Relaxed structures: Ba2ZnN2

One point defect at a time was put into Ba2ZnN2: Ba interstitial; Li interstitial; O interstitial. The perfect cell has 25 atoms. Its lattice was held, and the atoms relaxed.

A neutral Ba interstitial in Ba2ZnN2 (I4/mmm), 25-atom cell, relaxed in r2SCAN (VASP):
{"group": "I-4", "cell": {"a": 9.327, "c": 12.939}, "sites": [["Ba", "2d", 0, 0.5, 0.75], ["Ba", "4e", 0, 0, 0.3495], ["Ba", "8g", 0.1111, 0.306, 0.1575], ["Ba", "8g", 0.1336, 0.251, 0.868], ["N", "4e", 0, 0, 0.1411], ["N", "8g", 0.0916, 0.3103, 0.3686], ["N", "8g", 0.1054, 0.2808, 0.6524], ["Zn", "2a", 0, 0, 0], ["Zn", "8g", 0.0873, 0.3115, 0.512]]}

A neutral Ba interstitial in Ba2ZnN2 (I4/mmm), 25-atom cell, relaxed in PBEsol (VASP):
{"group": "I-4", "cell": {"a": 9.22, "c": 12.814}, "sites": [["Ba", "2d", 0, 0.5, 0.75], ["Ba", "4e", 0, 0, 0.3497], ["Ba", "8g", 0.1105, 0.3051, 0.1586], ["Ba", "8g", 0.1328, 0.2524, 0.8686], ["N", "4e", 0, 0, 0.1423], ["N", "8g", 0.0911, 0.3111, 0.3687], ["N", "8g", 0.1062, 0.2799, 0.6546], ["Zn", "2a", 0, 0, 0], ["Zn", "8g", 0.0877, 0.3115, 0.513]]}

A neutral Li interstitial in Ba2ZnN2 (I4/mmm), 25-atom cell, relaxed in r2SCAN (VASP):
{"group": "I-4", "cell": {"a": 9.327, "c": 12.939}, "sites": [["Ba", "4e", 0, 0, 0.3474], ["Ba", "8g", 0.1056, 0.2998, 0.1577], ["Ba", "8g", 0.1128, 0.2807, 0.8563], ["Li", "2d", 0, 0.5, 0.75], ["N", "4e", 0, 0, 0.1422], ["N", "8g", 0.0907, 0.3031, 0.3673], ["N", "8g", 0.0909, 0.3183, 0.6535], ["Zn", "2a", 0, 0, 0], ["Zn", "8g", 0.091, 0.3119, 0.5101]]}

A neutral Li interstitial in Ba2ZnN2 (I4/mmm), 25-atom cell, relaxed in PBEsol (VASP):
{"group": "I-4", "cell": {"a": 9.22, "c": 12.814}, "sites": [["Ba", "4e", 0, 0, 0.3475], ["Ba", "8g", 0.106, 0.2996, 0.1581], ["Ba", "8g", 0.1129, 0.2806, 0.8569], ["Li", "2d", 0, 0.5, 0.75], ["N", "4e", 0, 0, 0.1433], ["N", "8g", 0.0908, 0.3032, 0.3665], ["N", "8g", 0.0914, 0.3175, 0.6549], ["Zn", "2a", 0, 0, 0], ["Zn", "8g", 0.0912, 0.3121, 0.5103]]}

A neutral O interstitial in Ba2ZnN2 (I4/mmm), 25-atom cell, spin-polarized, relaxed in r2SCAN (VASP):
{"group": "C2/m", "cell": {"a": 13.191, "b": 12.939, "c": 9.327, "beta": 135.0}, "sites": [["Ba", "4g", 0, 0.344, 0], ["Ba", "8j", 0.0984, 0.1517, 0.4039], ["Ba", "8j", 0.201, 0.3468, 0.8007], ["N", "4g", 0, 0.1403, 0], ["N", "8j", 0.1044, 0.359, 0.4061], ["N", "8j", 0.2219, 0.1438, 0.8272], ["O", "2c", 0, 0, 0.5], ["Zn", "2a", 0, 0, 0], ["Zn", "4i", 0.1025, 0.5, 0.4043], ["Zn", "4i", 0.1955, 0, 0.7888]]}

A neutral O interstitial in Ba2ZnN2 (I4/mmm), 25-atom cell, spin-polarized, relaxed in PBEsol (VASP):
{"group": "C2/m", "cell": {"a": 13.039, "b": 12.814, "c": 9.22, "beta": 135.0}, "sites": [["Ba", "4g", 0, 0.3437, 0], ["Ba", "8j", 0.0964, 0.1507, 0.4056], ["Ba", "8j", 0.2026, 0.3462, 0.8034], ["N", "4g", 0, 0.141, 0], ["N", "8j", 0.1049, 0.3584, 0.4057], ["N", "8j", 0.224, 0.1455, 0.8343], ["O", "2c", 0, 0, 0.5], ["Zn", "2a", 0, 0, 0], ["Zn", "4i", 0.1025, 0.5, 0.4043], ["Zn", "4i", 0.1987, 0, 0.7966]]}
